Relaxed structures: Au4AgCu2Sn5

In Au4AgCu2Sn5, one Au atom in 12 (site 2 of 4) was replaced by Zn, Ga or Pt. All runs used one cell of 36 atoms, in which the atoms and the lattice relaxed.

Au4AgCu2Sn5 (P3m1), relaxed in HSE06:
{"group": "P3m1", "cell": {"a": 4.254, "c": 16.236}, "sites": [["Ag", "1c", "2/3", "1/3", 0.5917], ["Au", "1a", 0, 0, 0.1761], ["Au", "1a", 0, 0, 0.5019], ["Au", "1a", 0, 0, 0.8225], ["Au", "1a", 0, 0, 0.9986], ["Cu", "1a", 0, 0, 0.3385], ["Cu", "1a", 0, 0, 0.6619], ["Sn", "1b", "1/3", "2/3", 0.0862], ["Sn", "1b", "1/3", "2/3", 0.4211], ["Sn", "1b", "1/3", "2/3", 0.7275], ["Sn", "1c", "2/3", "1/3", 0.266], ["Sn", "1c", "2/3", "1/3", 0.9079]]}

Au4AgCu2Sn5 (P3m1), relaxed in HISS:
{"group": "P3m1", "cell": {"a": 4.239, "c": 16.191}, "sites": [["Ag", "1b", "1/3", "2/3", 0.4086], ["Au", "1a", 0, 0, 0.0012], ["Au", "1a", 0, 0, 0.1768], ["Au", "1a", 0, 0, 0.4986], ["Au", "1a", 0, 0, 0.8245], ["Cu", "1a", 0, 0, 0.3376], ["Cu", "1a", 0, 0, 0.6621], ["Sn", "1b", "1/3", "2/3", 0.092], ["Sn", "1b", "1/3", "2/3", 0.7345], ["Sn", "1c", "2/3", "1/3", 0.2711], ["Sn", "1c", "2/3", "1/3", 0.5793], ["Sn", "1c", "2/3", "1/3", 0.9138]]}

Zn substituting for Au (site 2 of 4) in Au4AgCu2Sn5 (P3m1), 1 in 12, relaxed in r2SCAN:
{"group": "P31m", "cell": {"a": 7.369, "c": 16.045}, "sites": [["Ag", "3c", 0, 0.3325, 0.4066], ["Au", "1a", 0, 0, 0.1733], ["Au", "1a", 0, 0, 0.497], ["Au", "1a", 0, 0, 0.8282], ["Au", "2b", "1/3", "2/3", 0.0014], ["Au", "2b", "1/3", "2/3", 0.179], ["Au", "2b", "1/3", "2/3", 0.4973], ["Au", "2b", "1/3", "2/3", 0.8223], ["Cu", "1a", 0, 0, 0.3371], ["Cu", "1a", 0, 0, 0.662], ["Cu", "2b", "1/3", "2/3", 0.3388], ["Cu", "2b", "1/3", "2/3", 0.6606], ["Sn", "3c", 0, 0.331, 0.7325], ["Sn", "3c", 0, 0.3345, 0.091], ["Sn", "3c", 0, 0.6662, 0.9143], ["Sn", "3c", 0, 0.6677, 0.5801], ["Sn", "3c", 0, 0.6679, 0.276], ["Zn", "1a", 0, 0, 0.0018]]}

Zn substituting for Au (site 2 of 4) in Au4AgCu2Sn5 (P3m1), 1 in 12, relaxed in PBEsol:
{"group": "P31m", "cell": {"a": 7.33, "c": 15.903}, "sites": [["Ag", "3c", 0, 0.3326, 0.407], ["Au", "1a", 0, 0, 0.1735], ["Au", "1a", 0, 0, 0.4968], ["Au", "1a", 0, 0, 0.8282], ["Au", "2b", "1/3", "2/3", 0.0014], ["Au", "2b", "1/3", "2/3", 0.1788], ["Au", "2b", "1/3", "2/3", 0.4971], ["Au", "2b", "1/3", "2/3", 0.8224], ["Cu", "1a", 0, 0, 0.3372], ["Cu", "1a", 0, 0, 0.6616], ["Cu", "2b", "1/3", "2/3", 0.3389], ["Cu", "2b", "1/3", "2/3", 0.6604], ["Sn", "3c", 0, 0.3309, 0.7329], ["Sn", "3c", 0, 0.3345, 0.0914], ["Sn", "3c", 0, 0.6661, 0.9138], ["Sn", "3c", 0, 0.6675, 0.5785], ["Sn", "3c", 0, 0.6676, 0.2773], ["Zn", "1a", 0, 0, 0.002]]}

Zn substituting for Au (site 2 of 4) in Au4AgCu2Sn5 (P3m1), 1 in 12, relaxed in HSE06:
{"group": "P31m", "cell": {"a": 7.393, "c": 16.112}, "sites": [["Ag", "3c", 0, 0.332, 0.4085], ["Au", "1a", 0, 0, 0.1707], ["Au", "1a", 0, 0, 0.498], ["Au", "1a", 0, 0, 0.8304], ["Au", "2b", "1/3", "2/3", 0.0013], ["Au", "2b", "1/3", "2/3", 0.1777], ["Au", "2b", "1/3", "2/3", 0.4984], ["Au", "2b", "1/3", "2/3", 0.8234], ["Cu", "1a", 0, 0, 0.336], ["Cu", "1a", 0, 0, 0.6635], ["Cu", "2b", "1/3", "2/3", 0.3383], ["Cu", "2b", "1/3", "2/3", 0.6618], ["Sn", "3c", 0, 0.3304, 0.7353], ["Sn", "3c", 0, 0.3367, 0.092], ["Sn", "3c", 0, 0.6639, 0.9133], ["Sn", "3c", 0, 0.668, 0.5788], ["Sn", "3c", 0, 0.6684, 0.2715], ["Zn", "1a", 0, 0, 0.0016]]}

Zn substituting for Au (site 2 of 4) in Au4AgCu2Sn5 (P3m1), 1 in 12, relaxed in HISS:
{"group": "P31m", "cell": {"a": 7.369, "c": 16.056}, "sites": [["Ag", "3c", 0, 0.3318, 0.4088], ["Au", "1a", 0, 0, 0.1695], ["Au", "1a", 0, 0, 0.4987], ["Au", "1a", 0, 0, 0.8312], ["Au", "2b", "1/3", "2/3", 0.001], ["Au", "2b", "1/3", "2/3", 0.177], ["Au", "2b", "1/3", "2/3", 0.499], ["Au", "2b", "1/3", "2/3", 0.824], ["Cu", "1a", 0, 0, 0.3353], ["Cu", "1a", 0, 0, 0.6643], ["Cu", "2b", "1/3", "2/3", 0.3377], ["Cu", "2b", "1/3", "2/3", 0.6625], ["Sn", "3c", 0, 0.3303, 0.7362], ["Sn", "3c", 0, 0.3368, 0.0915], ["Sn", "3c", 0, 0.6638, 0.9133], ["Sn", "3c", 0, 0.6681, 0.5796], ["Sn", "3c", 0, 0.6688, 0.2697], ["Zn", "1a", 0, 0, 0.0012]]}

Ga substituting for Au (site 2 of 4) in Au4AgCu2Sn5 (P3m1), 1 in 12, relaxed in r2SCAN:
{"group": "P31m", "cell": {"a": 7.38, "c": 16.069}, "sites": [["Ag", "3c", 0, 0.3327, 0.407], ["Au", "1a", 0, 0, 0.1762], ["Au", "1a", 0, 0, 0.4972], ["Au", "1a", 0, 0, 0.8255], ["Au", "2b", "1/3", "2/3", 0.0012], ["Au", "2b", "1/3", "2/3", 0.1793], ["Au", "2b", "1/3", "2/3", 0.4972], ["Au", "2b", "1/3", "2/3", 0.8219], ["Cu", "1a", 0, 0, 0.3387], ["Cu", "1a", 0, 0, 0.6608], ["Cu", "2b", "1/3", "2/3", 0.339], ["Cu", "2b", "1/3", "2/3", 0.6604], ["Ga", "1a", 0, 0, 0.0021], ["Sn", "3c", 0, 0.3313, 0.7316], ["Sn", "3c", 0, 0.3362, 0.0914], ["Sn", "3c", 0, 0.6649, 0.9132], ["Sn", "3c", 0, 0.6675, 0.5799], ["Sn", "3c", 0, 0.6678, 0.2775]]}

Ga substituting for Au (site 2 of 4) in Au4AgCu2Sn5 (P3m1), 1 in 12, relaxed in PBEsol:
{"group": "P31m", "cell": {"a": 7.339, "c": 15.933}, "sites": [["Ag", "3c", 0, 0.3326, 0.4074], ["Au", "1a", 0, 0, 0.1762], ["Au", "1a", 0, 0, 0.497], ["Au", "1a", 0, 0, 0.8258], ["Au", "2b", "1/3", "2/3", 0.0013], ["Au", "2b", "1/3", "2/3", 0.1792], ["Au", "2b", "1/3", "2/3", 0.497], ["Au", "2b", "1/3", "2/3", 0.8219], ["Cu", "1a", 0, 0, 0.3388], ["Cu", "1a", 0, 0, 0.6606], ["Cu", "2b", "1/3", "2/3", 0.3391], ["Cu", "2b", "1/3", "2/3", 0.6601], ["Ga", "1a", 0, 0, 0.0021], ["Sn", "3c", 0, 0.3311, 0.7319], ["Sn", "3c", 0, 0.3365, 0.0921], ["Sn", "3c", 0, 0.6641, 0.9125], ["Sn", "3c", 0, 0.6674, 0.5783], ["Sn", "3c", 0, 0.6677, 0.2785]]}

Ga substituting for Au (site 2 of 4) in Au4AgCu2Sn5 (P3m1), 1 in 12, relaxed in HSE06:
{"group": "P31m", "cell": {"a": 7.409, "c": 16.095}, "sites": [["Ag", "3c", 0, 0.3323, 0.4087], ["Au", "1a", 0, 0, 0.1737], ["Au", "1a", 0, 0, 0.4981], ["Au", "1a", 0, 0, 0.8277], ["Au", "2b", "1/3", "2/3", 0.0011], ["Au", "2b", "1/3", "2/3", 0.1777], ["Au", "2b", "1/3", "2/3", 0.4984], ["Au", "2b", "1/3", "2/3", 0.8233], ["Cu", "1a", 0, 0, 0.3376], ["Cu", "1a", 0, 0, 0.6623], ["Cu", "2b", "1/3", "2/3", 0.3383], ["Cu", "2b", "1/3", "2/3", 0.6618], ["Ga", "1a", 0, 0, 0.0019], ["Sn", "3c", 0, 0.3306, 0.7346], ["Sn", "3c", 0, 0.3376, 0.0913], ["Sn", "3c", 0, 0.6636, 0.9129], ["Sn", "3c", 0, 0.668, 0.2729], ["Sn", "3c", 0, 0.6681, 0.5788]]}

Ga substituting for Au (site 2 of 4) in Au4AgCu2Sn5 (P3m1), 1 in 12, relaxed in HISS:
{"group": "P31m", "cell": {"a": 7.384, "c": 16.043}, "sites": [["Ag", "3c", 0, 0.3322, 0.4088], ["Au", "1a", 0, 0, 0.1727], ["Au", "1a", 0, 0, 0.4986], ["Au", "1a", 0, 0, 0.8286], ["Au", "2b", "1/3", "2/3", 0.001], ["Au", "2b", "1/3", "2/3", 0.177], ["Au", "2b", "1/3", "2/3", 0.4989], ["Au", "2b", "1/3", "2/3", 0.8238], ["Cu", "1a", 0, 0, 0.337], ["Cu", "1a", 0, 0, 0.6631], ["Cu", "2b", "1/3", "2/3", 0.3378], ["Cu", "2b", "1/3", "2/3", 0.6624], ["Ga", "1a", 0, 0, 0.0017], ["Sn", "3c", 0, 0.3304, 0.7355], ["Sn", "3c", 0, 0.3375, 0.0907], ["Sn", "3c", 0, 0.6636, 0.9132], ["Sn", "3c", 0, 0.6682, 0.2714], ["Sn", "3c", 0, 0.6682, 0.5792]]}

Pt substituting for Au (site 2 of 4) in Au4AgCu2Sn5 (P3m1), 1 in 12, relaxed in r2SCAN:
{"group": "P31m", "cell": {"a": 7.328, "c": 16.156}, "sites": [["Ag", "3c", 0, 0.3337, 0.4065], ["Au", "1a", 0, 0, 0.1799], ["Au", "1a", 0, 0, 0.4967], ["Au", "1a", 0, 0, 0.8218], ["Au", "2b", "1/3", "2/3", 0.0014], ["Au", "2b", "1/3", "2/3", 0.1776], ["Au", "2b", "1/3", "2/3", 0.4969], ["Au", "2b", "1/3", "2/3", 0.8242], ["Cu", "1a", 0, 0, 0.3387], ["Cu", "1a", 0, 0, 0.6601], ["Cu", "2b", "1/3", "2/3", 0.338], ["Cu", "2b", "1/3", "2/3", 0.6608], ["Pt", "1a", 0, 0, 0.0021], ["Sn", "3c", 0, 0.3254, 0.0883], ["Sn", "3c", 0, 0.3344, 0.7328], ["Sn", "3c", 0, 0.6661, 0.2762], ["Sn", "3c", 0, 0.6666, 0.5798], ["Sn", "3c", 0, 0.6756, 0.9174]]}

Pt substituting for Au (site 2 of 4) in Au4AgCu2Sn5 (P3m1), 1 in 12, relaxed in PBEsol:
{"group": "P31m", "cell": {"a": 7.285, "c": 16.025}, "sites": [["Ag", "3c", 0, 0.3337, 0.4069], ["Au", "1a", 0, 0, 0.1798], ["Au", "1a", 0, 0, 0.4966], ["Au", "1a", 0, 0, 0.822], ["Au", "2b", "1/3", "2/3", 0.0015], ["Au", "2b", "1/3", "2/3", 0.1775], ["Au", "2b", "1/3", "2/3", 0.4967], ["Au", "2b", "1/3", "2/3", 0.8243], ["Cu", "1a", 0, 0, 0.3389], ["Cu", "1a", 0, 0, 0.66], ["Cu", "2b", "1/3", "2/3", 0.3382], ["Cu", "2b", "1/3", "2/3", 0.6605], ["Pt", "1a", 0, 0, 0.0021], ["Sn", "3c", 0, 0.326, 0.0888], ["Sn", "3c", 0, 0.3345, 0.733], ["Sn", "3c", 0, 0.6661, 0.2772], ["Sn", "3c", 0, 0.6666, 0.5784], ["Sn", "3c", 0, 0.6749, 0.9167]]}

Pt substituting for Au (site 2 of 4) in Au4AgCu2Sn5 (P3m1), 1 in 12, relaxed in HSE06:
{"group": "P31m", "cell": {"a": 7.341, "c": 16.22}, "sites": [["Ag", "3c", 0, 0.3339, 0.4079], ["Au", "1a", 0, 0, 0.1784], ["Au", "1a", 0, 0, 0.4976], ["Au", "1a", 0, 0, 0.8232], ["Au", "2b", "1/3", "2/3", 0.0012], ["Au", "2b", "1/3", "2/3", 0.1755], ["Au", "2b", "1/3", "2/3", 0.498], ["Au", "2b", "1/3", "2/3", 0.8259], ["Cu", "1a", 0, 0, 0.3378], ["Cu", "1a", 0, 0, 0.6613], ["Cu", "2b", "1/3", "2/3", 0.3371], ["Cu", "2b", "1/3", "2/3", 0.6622], ["Pt", "1a", 0, 0, 0.0017], ["Sn", "3c", 0, 0.3248, 0.0879], ["Sn", "3c", 0, 0.3344, 0.735], ["Sn", "3c", 0, 0.6658, 0.2722], ["Sn", "3c", 0, 0.6666, 0.5794], ["Sn", "3c", 0, 0.6762, 0.9177]]}

Pt substituting for Au (site 2 of 4) in Au4AgCu2Sn5 (P3m1), 1 in 12, relaxed in HISS:
{"group": "P31m", "cell": {"a": 7.312, "c": 16.192}, "sites": [["Ag", "3c", 0, 0.334, 0.4081], ["Au", "1a", 0, 0, 0.1778], ["Au", "1a", 0, 0, 0.4982], ["Au", "1a", 0, 0, 0.8236], ["Au", "2b", "1/3", "2/3", 0.001], ["Au", "2b", "1/3", "2/3", 0.1748], ["Au", "2b", "1/3", "2/3", 0.4986], ["Au", "2b", "1/3", "2/3", 0.8264], ["Cu", "1a", 0, 0, 0.3373], ["Cu", "1a", 0, 0, 0.6619], ["Cu", "2b", "1/3", "2/3", 0.3365], ["Cu", "2b", "1/3", "2/3", 0.6628], ["Pt", "1a", 0, 0, 0.0015], ["Sn", "3c", 0, 0.3247, 0.0876], ["Sn", "3c", 0, 0.3343, 0.7353], ["Sn", "3c", 0, 0.6658, 0.271], ["Sn", "3c", 0, 0.6666, 0.5801], ["Sn", "3c", 0, 0.6763, 0.9179]]}
